Relaxed structures: Cd2SnO4

Films of Cd2SnO4 with (010) faces were cut to different thicknesses. Each has the bulk's composition, and bare surfaces. Indices refer to the conventional cell of the ordered crystal (Pbam). The in-plane lattice was held at the bulk's, and all atoms relaxed.

The (010) surface of Cd2SnO4 (Pbam), 5.1 Å film, relaxed in PBE (GPAW):
7
Lattice="3.2329 0 0 0 5.6322 0 0 0 16.882" pbc="T T F"
O 0 3.918 6.685
Cd 1.616 5.294 6.866
O 1.616 1.61 7.756
Sn 0 2.816 8.441
O 1.616 4.022 9.126
Cd 1.616 0.338 10.016
O 0 1.714 10.197

The (010) surface of Cd2SnO4 (Pbam), 10.1 Å film, relaxed in PBE (GPAW):
14
Lattice="3.2329 0 0 0 5.6322 0 0 0 21.9478" pbc="T T F"
O 0 3.933 6.623
Cd 1.616 5.301 6.904
O 1.616 1.613 7.739
Sn 0 2.81 8.344
O 1.616 4.017 9.081
O 0 1.826 10.197
Cd 1.616 0.213 10.406
Cd 1.616 3.029 11.542
O 0 4.642 11.751
O 1.616 1.201 12.866
Sn 0 5.626 13.604
O 1.616 4.429 14.209
Cd 1.616 2.485 15.044
O 0 1.117 15.324

The (010) surface of Cd2SnO4 (Pbam), 15.2 Å film, relaxed in PBE (GPAW):
21
Lattice="3.2329 0 0 0 5.6322 0 0 0 27.0136" pbc="T T F"
O 0 3.924 6.6
Cd 1.616 5.304 6.879
O 1.616 1.596 7.802
Sn 0 2.843 8.356
O 1.616 4.062 9.031
O 0 1.909 10.236
Cd 1.616 0.281 10.306
Cd 1.616 3.081 11.631
O 0 4.738 11.636
O 1.616 1.273 12.97
Sn 0 0 13.507
O 1.616 4.359 14.044
O 0 0.894 15.378
Cd 1.616 2.551 15.383
Cd 1.616 5.352 16.708
O 0 3.723 16.778
O 1.616 1.57 17.983
Sn 0 2.789 18.658
O 1.616 4.036 19.212
Cd 1.616 0.328 20.135
O 0 1.708 20.413
